Relaxed structures: CaPdAgSi2

Films of CaPdAgSi2 with (100) faces were cut to different thicknesses. Each has the bulk's composition, and bare surfaces. The in-plane lattice was held at the bulk's, and all atoms relaxed.

CaPdAgSi2 (I-4m2), relaxed in r2SCAN+D3(BJ):
{"group": "I-4m2", "cell": {"a": 4.211, "c": 10.031}, "sites": [["Ag", "2d", 0, 0.5, 0.75], ["Ca", "2a", 0, 0, 0], ["Pd", "2c", 0, 0.5, 0.25], ["Si", "4e", 0, 0, 0.3852]]}

The (100) surface of CaPdAgSi2 (I-4m2), 4.2 Å film, relaxed in r2SCAN:
10
Lattice="4.2428 0 0 0 10.0696 0 0 0 15.1052" pbc="T T F"
Ag 0 7.988 5.861
Si 2.121 9.251 6.073
Ca 2.121 4.432 6.693
Si 2.121 1.28 7.051
Pd 2.121 7.258 7.499
Pd 0 2.223 7.606
Si 0 6.315 8.054
Ca 0 9.467 8.412
Si 0 4.216 9.033
Ag 2.121 2.953 9.244

The (100) surface of CaPdAgSi2 (I-4m2), 4.2 Å film, relaxed in PBEsol:
10
Lattice="4.2104 0 0 0 10.0069 0 0 0 15.1052" pbc="T T F"
Ag 0 7.861 5.956
Si 2.105 9.133 6.087
Ca 2.105 4.486 6.699
Si 2.105 1.298 6.927
Pd 0 2.24 7.478
Pd 2.105 7.243 7.628
Si 0 6.302 8.178
Ca 0 9.489 8.406
Si 0 4.129 9.019
Ag 2.105 2.857 9.149

The (100) surface of CaPdAgSi2 (I-4m2), 4.2 Å film, relaxed in r2SCAN+D3(BJ):
10
Lattice="4.2104 0 0 0 10.0321 0 0 0 15.1052" pbc="T T F"
Ag 0 7.907 5.889
Si 2.105 9.191 6.068
Ca 2.105 4.457 6.693
Si 2.105 1.29 6.963
Pd 0 2.235 7.535
Pd 2.105 7.251 7.57
Si 0 6.307 8.142
Ca 0 9.473 8.413
Si 0 4.175 9.037
Ag 2.105 2.891 9.216

The (100) surface of CaPdAgSi2 (I-4m2), 6.3 Å film, relaxed in r2SCAN:
15
Lattice="4.2428 0 0 0 10.0696 0 0 0 17.2104" pbc="T T F"
Si 2.121 1.289 6.183
Si 2.121 9.049 6.514
Ca 2.121 4.865 6.612
Ag 0 7.732 6.648
Pd 0 2.368 6.671
Ca 0 0.053 8.605
Ag 2.121 2.409 8.605
Si 0 3.782 8.605
Si 0 6.124 8.605
Pd 2.121 7.511 8.605
Pd 0 2.368 10.54
Ca 2.121 4.865 10.599
Ag 0 7.732 10.562
Si 2.121 9.049 10.696
Si 2.121 1.289 11.027

The (100) surface of CaPdAgSi2 (I-4m2), 6.3 Å film, relaxed in PBEsol:
15
Lattice="4.2104 0 0 0 10.0069 0 0 0 17.2104" pbc="T T F"
Si 2.105 1.29 6.202
Si 2.105 8.969 6.536
Ca 2.105 4.851 6.626
Pd 0 2.358 6.678
Ag 0 7.667 6.651
Ca 0 0.05 8.605
Ag 2.105 2.39 8.605
Si 0 3.761 8.605
Si 0 6.103 8.605
Pd 2.105 7.473 8.605
Pd 0 2.358 10.533
Ca 2.105 4.851 10.584
Ag 0 7.667 10.56
Si 2.105 8.969 10.675
Si 2.105 1.29 11.008

The (100) surface of CaPdAgSi2 (I-4m2), 6.3 Å film, relaxed in r2SCAN+D3(BJ):
15
Lattice="4.2104 0 0 0 10.0321 0 0 0 17.2104" pbc="T T F"
Si 2.105 1.283 6.182
Si 2.105 9.009 6.499
Ca 2.105 4.857 6.602
Ag 0 7.685 6.635
Pd 0 2.365 6.673
Ca 0 0.042 8.605
Ag 2.105 2.398 8.605
Si 0 3.781 8.605
Si 0 6.108 8.605
Pd 2.105 7.497 8.605
Pd 0 2.365 10.537
Ca 2.105 4.857 10.608
Ag 0 7.685 10.575
Si 2.105 9.009 10.711
Si 2.105 1.283 11.029

The (100) surface of CaPdAgSi2 (I-4m2), 8.4 Å film, relaxed in r2SCAN:
20
Lattice="4.2428 0 0 0 10.0696 0 0 0 19.3155" pbc="T T F"
Si 2.121 1.365 6.334
Ag 0 7.799 6.518
Si 2.121 9.128 6.495
Ca 2.121 4.73 6.623
Pd 0 2.394 6.818
Si 0 6.108 8.39
Pd 2.121 7.537 8.449
Ca 0 0.035 8.651
Ag 2.121 2.415 8.777
Si 0 3.802 8.76
Ag 0 7.45 10.539
Si 2.121 8.836 10.556
Ca 2.121 5.069 10.665
Si 2.121 1.073 10.926
Pd 0 2.502 10.867
Pd 2.121 7.429 12.497
Ca 0 9.765 12.693
Ag 2.121 2.764 12.797
Si 0 4.093 12.821
Si 0 6.4 12.981

The (100) surface of CaPdAgSi2 (I-4m2), 8.4 Å film, relaxed in PBEsol:
20
Lattice="4.2104 0 0 0 10.0069 0 0 0 19.3155" pbc="T T F"
Si 2.105 1.346 6.347
Ag 0 7.72 6.536
Si 2.105 9.031 6.511
Ca 2.105 4.744 6.639
Pd 0 2.387 6.814
Si 0 6.097 8.426
Pd 2.105 7.488 8.481
Ca 0 0.028 8.647
Ag 2.105 2.406 8.75
Si 0 3.784 8.751
Ag 0 7.409 10.566
Si 2.105 8.787 10.565
Ca 2.105 5.031 10.668
Pd 0 2.485 10.835
Si 2.105 1.094 10.889
Pd 2.105 7.39 12.501
Ca 0 9.748 12.677
Ag 2.105 2.716 12.779
Si 0 4.027 12.805
Si 0 6.35 12.968

The (100) surface of CaPdAgSi2 (I-4m2), 8.4 Å film, relaxed in r2SCAN+D3(BJ):
20
Lattice="4.2104 0 0 0 10.0321 0 0 0 19.3155" pbc="T T F"
Si 2.105 1.351 6.328
Ag 0 7.744 6.518
Si 2.105 9.078 6.49
Ca 2.105 4.735 6.617
Pd 0 2.39 6.814
Si 0 6.094 8.406
Pd 2.105 7.516 8.469
Ca 0 0.031 8.647
Ag 2.105 2.408 8.765
Si 0 3.798 8.751
Ag 0 7.424 10.551
Si 2.105 8.814 10.564
Ca 2.105 5.047 10.668
Pd 0 2.5 10.846
Si 2.105 1.078 10.909
Pd 2.105 7.406 12.502
Ca 0 9.751 12.699
Ag 2.105 2.728 12.798
Si 0 4.062 12.826
Si 0 6.367 12.988

The (100) surface of CaPdAgSi2 (I-4m2), 10.5 Å film, relaxed in r2SCAN:
25
Lattice="4.2428 0 0 0 10.0696 0 0 0 21.4207" pbc="T T F"
Si 2.121 1.325 6.24
Si 2.121 9.065 6.449
Ag 0 7.76 6.545
Ca 2.121 4.861 6.615
Pd 0 2.376 6.73
Si 0 6.184 8.518
Pd 2.121 7.53 8.539
Ag 2.121 2.476 8.63
Ca 0 10.062 8.626
Si 0 3.847 8.671
Si 2.121 1.078 10.71
Pd 0 2.488 10.71
Ca 2.121 5.065 10.71
Ag 0 7.497 10.71
Si 2.121 8.84 10.71
Si 0 3.847 12.749
Ag 2.121 2.476 12.791
Ca 0 10.062 12.795
Si 0 6.184 12.902
Pd 2.121 7.53 12.881
Pd 0 2.376 14.691
Ca 2.121 4.861 14.805
Ag 0 7.76 14.876
Si 2.121 9.065 14.971
Si 2.121 1.325 15.181

The (100) surface of CaPdAgSi2 (I-4m2), 10.5 Å film, relaxed in PBEsol:
25
Lattice="4.2104 0 0 0 10.0069 0 0 0 21.4207" pbc="T T F"
Si 2.105 1.313 6.264
Si 2.105 8.973 6.484
Ca 2.105 4.858 6.643
Ag 0 7.685 6.57
Pd 0 2.366 6.736
Si 0 6.158 8.549
Ag 2.105 2.457 8.626
Pd 2.105 7.493 8.564
Ca 0 10.003 8.636
Si 0 3.817 8.678
Si 2.105 1.099 10.71
Pd 0 2.476 10.71
Ca 2.105 5.025 10.71
Ag 0 7.457 10.71
Si 2.105 8.79 10.71
Si 0 3.817 12.743
Ag 2.105 2.457 12.795
Ca 0 10.003 12.785
Si 0 6.158 12.872
Pd 2.105 7.493 12.856
Pd 0 2.366 14.684
Ca 2.105 4.858 14.777
Ag 0 7.685 14.851
Si 2.105 8.973 14.937
Si 2.105 1.313 15.157

The (100) surface of CaPdAgSi2 (I-4m2), 10.5 Å film, relaxed in r2SCAN+D3(BJ):
25
Lattice="4.2104 0 0 0 10.0321 0 0 0 21.4207" pbc="T T F"
Si 2.105 1.319 6.243
Si 2.105 9.028 6.457
Ca 2.105 4.848 6.619
Ag 0 7.715 6.553
Pd 0 2.375 6.738
Si 0 6.16 8.53
Ag 2.105 2.463 8.638
Pd 2.105 7.508 8.557
Ca 0 10.022 8.633
Si 0 3.838 8.681
Si 2.105 1.073 10.71
Pd 0 2.482 10.71
Ca 2.105 5.046 10.71
Ag 0 7.468 10.71
Si 2.105 8.813 10.71
Si 0 3.838 12.74
Ag 2.105 2.463 12.783
Ca 0 10.022 12.788
Si 0 6.16 12.89
Pd 2.105 7.508 12.864
Pd 0 2.375 14.683
Ca 2.105 4.848 14.802
Ag 0 7.715 14.868
Si 2.105 9.028 14.963
Si 2.105 1.319 15.177
